Relaxed structures: In3Al3PAs5

One point defect at a time was put into In3Al3PAs5: As-on-In antisite (site 2 of 3); In vacancy (site 3 of 3); Al interstitial. The perfect cell has 36 atoms. Its lattice was held, and the atoms relaxed.

A neutral As-on-In antisite (site 2 of 3) in In3Al3PAs5 (P1), 36-atom cell, relaxed in r2SCAN:
36
Lattice="-1.8965 4.1416 8.0428 9.0282 -2.0708 0.0047 1.8964 8.2827 -8.0426" pbc="T T T"
In 9.071 6.205 -6.473
As 4.402 6.187 -5.411
Al 5.714 4.126 -5.002
Al 5.691 8.276 -5.04
As 9.917 2.084 -3.992
As 9.927 6.201 -4.028
In 2.438 6.213 -3.666
P 6.451 8.269 -2.765
P 6.467 4.136 -2.7
In 7.946 2.066 -2.29
In 7.944 6.217 -2.343
As 3.416 2.073 -1.228
As 3.405 6.214 -1.236
As 3.423 10.349 -1.24
Al 4.758 8.279 -1.052
Al 4.745 4.147 -1.036
As 0.279 -0.003 0.033
As 0.177 8.291 -0.012
As 0.164 4.136 0.056
Al 1.506 6.218 0.345
Al 1.545 2.079 0.379
Al 1.552 10.338 0.358
As 5.585 -0.018 1.268
As 5.576 4.156 1.285
As 5.59 8.285 1.275
In 7.143 6.218 1.614
In 7.09 2.071 1.656
As 2.454 6.214 2.634
As 2.484 2.094 2.657
Al 3.799 4.164 3.022
As 7.918 2.071 4.138
In 0.495 2.067 4.404
In 0.491 6.218 4.413
P 4.563 4.16 5.292
As 5.994 2.07 5.772
Al 2.859 4.14 6.99

A neutral As-on-In antisite (site 2 of 3) in In3Al3PAs5 (P1), 36-atom cell, relaxed in PBEsol:
36
Lattice="-1.8931 4.1329 8.0298 8.9901 -2.067 -0.0002 1.8932 8.2694 -8.0315" pbc="T T T"
In 9.035 6.195 -6.472
As 4.383 6.179 -5.402
Al 5.694 4.118 -4.992
Al 5.67 8.264 -5.032
As 9.875 2.082 -3.991
As 9.886 6.19 -4.032
In 2.428 6.202 -3.66
P 6.437 8.264 -2.761
P 6.448 4.129 -2.698
In 7.911 2.062 -2.289
In 7.908 6.208 -2.349
As 3.405 2.068 -1.23
As 3.392 6.205 -1.238
As 3.41 10.331 -1.243
Al 4.744 8.265 -1.058
Al 4.729 4.14 -1.04
As 0.264 -0.002 0.012
As 0.171 8.275 -0.019
As 0.158 4.129 0.053
Al 1.497 6.208 0.344
Al 1.536 2.077 0.376
Al 1.541 10.317 0.354
As 5.561 -0.018 1.265
As 5.553 4.148 1.281
As 5.564 8.27 1.27
In 7.112 6.207 1.605
In 7.061 2.066 1.651
As 2.441 6.202 2.633
As 2.468 2.089 2.655
Al 3.784 4.155 3.02
As 7.888 2.068 4.124
In 0.488 2.063 4.397
In 0.486 6.207 4.405
P 4.554 4.143 5.286
As 5.967 2.065 5.758
Al 2.849 4.131 6.973

A neutral In vacancy (site 3 of 3) in In3Al3PAs5 (P1), 36-atom cell, relaxed in r2SCAN:
35
Lattice="-1.8965 4.1416 8.0428 9.0282 -2.0708 0.0047 1.8964 8.2827 -8.0426" pbc="T T T"
In 9.075 6.249 -6.288
As 4.366 6.225 -5.449
Al 5.671 4.146 -5.003
Al 5.651 8.33 -5.014
As 9.949 2.08 -3.997
As 1.118 8.7 -3.922
In 2.398 6.355 -3.684
P 6.478 4.16 -2.719
P 6.444 8.278 -2.718
In 8.005 6.246 -2.417
In 7.935 2.069 -2.323
As 3.342 10.356 -1.376
As 3.39 2.058 -1.228
As 3.406 6.221 -1.234
Al 4.717 8.329 -1.059
Al 4.748 4.134 -1.036
As 0.14 0.007 0.004
As 0.153 4.135 0.02
As 0.152 8.28 -0.02
Al 1.497 6.21 0.343
Al 1.503 10.363 0.279
Al 1.502 2.062 0.415
As 5.558 -0.016 1.282
As 5.582 4.107 1.319
As 5.581 8.328 1.309
In 7.115 6.215 1.618
In 7.164 2.029 1.741
As 2.47 6.2 2.633
As 2.369 2.072 2.735
Al 3.756 4.095 3.044
As -0.814 3.724 4.118
In 0.473 6.062 4.373
P 4.585 4.127 5.322
In 6.093 2.041 5.649
Al 2.824 4.103 6.967

A neutral In vacancy (site 3 of 3) in In3Al3PAs5 (P1), 36-atom cell, relaxed in PBEsol:
35
Lattice="-1.8931 4.1329 8.0298 8.9901 -2.067 -0.0002 1.8932 8.2694 -8.0315" pbc="T T T"
In 9.055 6.256 -6.244
As 4.349 6.222 -5.448
Al 5.651 4.142 -4.993
Al 5.611 8.341 -5.009
As 9.915 2.079 -3.998
As 1.196 8.794 -3.889
In 2.389 6.36 -3.683
P 6.477 4.163 -2.723
P 6.42 8.264 -2.723
In 7.999 6.252 -2.444
In 7.9 2.06 -2.329
As 3.269 10.334 -1.484
As 3.382 2.045 -1.228
As 3.398 6.216 -1.233
Al 4.688 8.342 -1.066
Al 4.743 4.124 -1.046
As 0.134 0.008 0.007
As 0.147 4.119 0.019
As 0.142 8.267 -0.028
Al 1.484 6.197 0.34
Al 1.505 10.345 0.263
Al 1.505 2.054 0.43
As 5.523 -0.017 1.279
As 5.556 4.083 1.321
As 5.562 8.334 1.304
In 7.069 6.205 1.606
In 7.143 2.013 1.756
As 2.459 6.181 2.63
As 2.257 2.065 2.796
Al 3.719 4.056 3.038
As -0.765 3.637 4.133
In 0.464 6.037 4.364
P 4.574 4.106 5.305
In 6.076 2.025 5.624
Al 2.8 4.063 6.937

A neutral Al interstitial in In3Al3PAs5 (P1), 36-atom cell, relaxed in r2SCAN:
37
Lattice="-1.8965 4.1416 8.0428 9.0282 -2.0708 0.0047 1.8964 8.2827 -8.0426" pbc="T T T"
In 8.977 6.16 -6.593
As 4.426 6.241 -5.477
Al 5.655 4.145 -5.009
Al 5.793 8.281 -5.026
Al 8.386 8.268 -4.456
As 9.828 6.192 -4.06
In 2.478 6.203 -3.721
P 6.403 4.125 -2.73
P 6.329 8.294 -2.597
In 7.926 2.086 -2.384
In 7.828 6.184 -2.246
As 3.364 2.066 -1.314
As 3.359 6.206 -1.267
As 3.361 10.362 -1.294
Al 4.68 4.136 -1.091
Al 4.639 8.282 -0.93
As 0.189 4.13 -0.072
As 0.187 0.007 -0.039
As 0.183 8.297 -0.018
Al 1.52 2.065 0.296
Al 1.486 6.211 0.294
Al 1.515 10.372 0.303
As 5.534 -0.006 1.015
As 5.567 4.161 1.187
As 5.523 8.248 1.332
In 7.104 2.1 1.44
In 7.128 6.213 1.574
As 2.527 2.045 2.552
As 2.476 6.214 2.55
Al 3.801 4.146 2.902
As 7.954 2.045 3.976
As 8.022 6.236 3.989
In 0.582 2.029 4.308
In 0.525 6.241 4.299
P 4.557 4.179 5.16
In 5.936 2.122 5.766
Al 2.817 4.15 6.756

A neutral Al interstitial in In3Al3PAs5 (P1), 36-atom cell, relaxed in PBEsol:
37
Lattice="-1.8931 4.1329 8.0298 8.9901 -2.067 -0.0002 1.8932 8.2694 -8.0315" pbc="T T T"
In 8.946 6.153 -6.573
As 4.401 6.222 -5.479
Al 5.642 4.137 -5.012
Al 5.732 8.271 -5.037
Al 8.371 8.255 -4.44
As 9.807 6.157 -4.055
In 2.476 6.172 -3.712
P 6.382 4.118 -2.736
P 6.323 8.279 -2.635
In 7.887 2.085 -2.384
In 7.803 6.167 -2.261
As 3.355 2.064 -1.301
As 3.353 6.19 -1.268
As 3.348 10.34 -1.296
Al 4.67 4.126 -1.091
Al 4.628 8.266 -0.954
As 0.176 4.126 -0.078
As 0.175 0.009 -0.045
As 0.177 8.28 -0.029
Al 1.5 2.067 0.292
Al 1.476 6.199 0.288
Al 1.497 10.352 0.292
As 5.503 -0.003 1.04
As 5.546 4.154 1.188
As 5.508 8.232 1.31
In 7.077 2.097 1.454
In 7.1 6.2 1.562
As 2.496 2.05 2.549
As 2.465 6.205 2.543
Al 3.782 4.14 2.902
As 7.936 2.067 3.975
As 7.978 6.22 3.977
In 0.561 2.029 4.305
In 0.535 6.244 4.302
P 4.536 4.173 5.159
In 5.912 2.123 5.742
Al 2.797 4.138 6.752

A neutral Al interstitial in In3Al3PAs5 (P1), 36-atom cell, relaxed in r2SCAN+rVV10:
37
Lattice="-1.8916 4.1277 8.0224 8.9942 -2.0639 0.0021 1.8916 8.2554 -8.0224" pbc="T T T"
In 8.943 6.135 -6.584
As 4.42 6.227 -5.464
Al 5.635 4.133 -4.989
Al 5.782 8.26 -5.001
Al 8.368 8.247 -4.456
As 9.791 6.166 -4.055
In 2.476 6.182 -3.723
P 6.383 4.113 -2.72
P 6.296 8.266 -2.579
In 7.902 2.082 -2.377
In 7.799 6.171 -2.247
As 3.352 2.056 -1.312
As 3.337 6.182 -1.272
As 3.343 10.325 -1.294
Al 4.659 4.122 -1.093
Al 4.61 8.25 -0.923
As 0.187 4.113 -0.067
As 0.185 0.007 -0.042
As 0.184 8.271 -0.02
Al 1.514 2.056 0.297
Al 1.476 6.189 0.293
Al 1.508 10.34 0.304
As 5.51 -0.01 1.008
As 5.54 4.149 1.184
As 5.5 8.215 1.332
In 7.072 2.093 1.435
In 7.102 6.189 1.562
As 2.521 2.036 2.547
As 2.465 6.195 2.545
Al 3.786 4.133 2.899
As 7.93 2.046 3.964
As 7.988 6.218 3.974
In 0.582 2.021 4.293
In 0.526 6.229 4.289
P 4.545 4.166 5.147
In 5.912 2.11 5.743
Al 2.803 4.129 6.729
